Monoclinic AgCu2In5 from first principles

This crystal was built from AgCu2Al5 (Cm; itself made from Al by substitution) by replacing Al by In.

Method
The DFT code relaxed the cell in r2SCAN, with the DFT code's soft PAW datasets, plane waves to 500 eV, Gaussian smearing of 0.1 eV. A copy was also relaxed with PBEsol and the machine-learned potential PET-OMat-S.

Computing times, on virtual CPUs of a shared AMD EPYC server
Method | k-points | One run
r2SCAN | 12×12×4 | 3 min on 2 CPUs
PBEsol | 12×12×4 | 3.2 min on 1 CPU
HSE06 | 10×10×3 | 1.9 min on 8 CPUs
PET-OMat-S | n/a | under 1 s on 1 CPU
One run is the wall time to compute the 8-atom cell from scratch, at fixed geometry with those k-points, plus any analysis of its bands, orbitals and charges, which differs between methods.

The density of states is a broadened average over interpolated bands, and can be 20% or more from the value at the Fermi level itself.

Properties
Method | Formation energy (eV/atom) | Volume per atom (Å³) | Density of states at E_F (states/eV per atom)
r2SCAN | 0.046 | 20.61 | 0.31
PBEsol | 0.052 | 19.98 | 0.32
PET-OMat-S | 0.047 | 21.52 | n/a

It has no band gap in r2SCAN, and the states at the Fermi level are mainly In p. It has none in HSE06 either.

Stability
At 0 K, PET-OMat-S finds a vibration that is very soft or unstable. In r2SCAN it is unstable against its elements.

Structure
data_AgCu2In5
_symmetry_space_group_name_H-M 'Cm'
_symmetry_Int_Tables_number 8
_cell_length_a 9.38
_cell_length_b 3.16
_cell_length_c 11.375
_cell_angle_alpha 90
_cell_angle_beta 102.01
_cell_angle_gamma 90
loop_
_atom_site_label
_atom_site_fract_x
_atom_site_fract_y
_atom_site_fract_z
In1 0.9595 0 0.9302
In2 0.7726 0 0.665
In3 0.2721 0 0.4112
In4 0.507 0 0.2582
In5 0.7328 0 0.0881
Cu1 0.2165 0 0.8597
Cu2 0.519 0 0.7447
Ag1 0.0205 0 0.5428